Ti5NbN6 (C2/m)

The starting structure is that of TiN (Fm-3m), with 1/6 of the Ti replaced by Nb in one ordered arrangement.

The DFT code relaxed the cell in PBEsol, with the DFT code's soft PAW datasets, plane waves to 420 eV, Gaussian smearing of 0.1 eV. A copy was also relaxed with the machine-learned potential PET-OMAD-S.

Computing times, on virtual CPUs of a shared Intel Xeon (Granite Rapids) server
Method | k-points | One run
PBEsol | 11×11×11 | 2.2 min on 4 CPUs
r2SCAN | 11×11×11 | 2.7 min on 2 CPUs
PET-OMAD-S | n/a | under 1 s on 1 CPU
One run is the wall time to compute the 12-atom cell from scratch, at fixed geometry with those k-points, plus any analysis of its bands, orbitals and charges, which differs between methods.

The density of states is a broadened average over interpolated bands, and can be 20% or more from the value at the Fermi level itself.

The crystal is monoclinic (C2/m). Its primitive cell in POSCAR format:
Ti5NbN6
1.0
0 -2.9948 0
-4.9681 1.4974 -0.0041
-1.3612 1.4974 -7.6651
N Ti Nb
6 5 1
Direct
0.0014 0.247 0.7558
0.3254 0.2385 0.4123
0.9986 0.753 0.2442
0.6671 0.2509 0.0832
0.3329 0.7491 0.9168
0.6746 0.7615 0.5877
0.3327 0.5001 0.1654
0.6673 0.4999 0.8346
0.3358 0.0026 0.6689
0.6642 0.9974 0.3311
0 0 0
0 0.5 0.5

At 0 K, PET-OMAD-S finds it unstable, with imaginary vibration in a supercell of 48 atoms (down to 152i cm⁻¹).

Method | Formation energy (eV/atom) | Volume per atom (Å³) | Bulk modulus (GPa) | Density of states within 0.4 eV of E_F (states/eV per atom)
PBEsol | −1.804 | 9.50 | n/a | 0.41
PET-OMAD-S | −1.836 | 9.49 | 274 | n/a

It has no band gap in PBEsol, and the states at the Fermi level are mainly Ti d.